Magnetic moments of Tm2CrC2 (Pnma)

The starting structure is that of Dy2ReC2 (Pnma), with Dy replaced by Tm, and Re replaced by Cr.

Method
VASP relaxed the atoms and the lattice in PBE, with PBE PAW potentials (C, Cr_pv, Tm_3), a 520 eV cutoff, Gaussian smearing of 0.1 eV and 4×5×3 k-points along the computed cell's own vectors. The spins are collinear and spin–orbit coupling is left out, so no moment has an orbital part. An atom's moment is the part within a sphere round it, so the atoms' moments needn't add up to the cell's. In a test, a search of spin orders like the one below ended with antiparallel spins for three in four known antiferromagnets, and with parallel ones for seven in eight ferromagnets.

Computing times, on virtual CPUs of a shared Intel Xeon server
Method | k-points | Work | Runs | Total CPU time
PBE (VASP) | 4×5×3 | 1 cell of 20 atoms, relaxed | 5 | 2.4 h
A total includes any relaxation, mostly from another method's geometry, and further runs for band edges, spin states, other properties or references, whose cells and meshes can differ.

The 4f electrons of Tm are frozen in the core, as in Tm³⁺, so no computed moment includes theirs. By Hund's rules the free ion has 7 μB, from spin and orbit together, and a crystal's field can lower that. The PBE formation energy is against the pure elements, each relaxed by the same method, and has no fitted corrections. In a test on known compounds, such values lay typically 0.05 eV per atom from measured enthalpies, and over 0.18 in one case of ten. It doesn't show whether the crystal is stable against other compounds.

Structure
The crystal is orthorhombic, Pnma (No. 62), with a = 6.381 Å, b = 4.970 Å, c = 9.636 Å. These and the sites are of the conventional cell, and the computed one has 20 atoms.

Element | Site | Position | Spin moment in PBE, without the 4f electrons of Tm (μB)
C | 4c | 0.0435, 1/4, 0.2609 | −0.01
C | 4c | 0.1872, 1/4, 0.9588 | 0.00
Cr | 4c | 0.2749, 1/4, 0.1384 | 0.09
Tm | 4c | 0.3190, 1/4, 0.4432 | 0.00
Tm | 4c | 0.0335, 3/4, 0.2816 | 0.00

Results
Property | Method and value
Net spin moment of the 20-atom cell, without the 4f electrons of Tm | PBE gives 0.30 μB
Formation energy | PBE gives −0.343 eV/atom
Volume | PBE gives 15.28 Å³ per atom

In PBE the state given has no atom with a moment of 0.1 μB or more, and no gap or one of under 0.1 eV. Its spins started with sizes of 3 μB on Cr. The crystal was first relaxed from a start with parallel spins, and two other patterns of signs were then tried at that geometry. The first state is the one given. The nearest other had no atom with a moment of 0.1 μB or more, with a net moment of 0.00 μB for this cell, and lay within 1 meV per atom of Cr of it, above or below. So small a difference leaves the true order open. The relaxation kept the symmetry of the atoms and their starting spins. Any distortions of under 0.02 Å were then averaged out.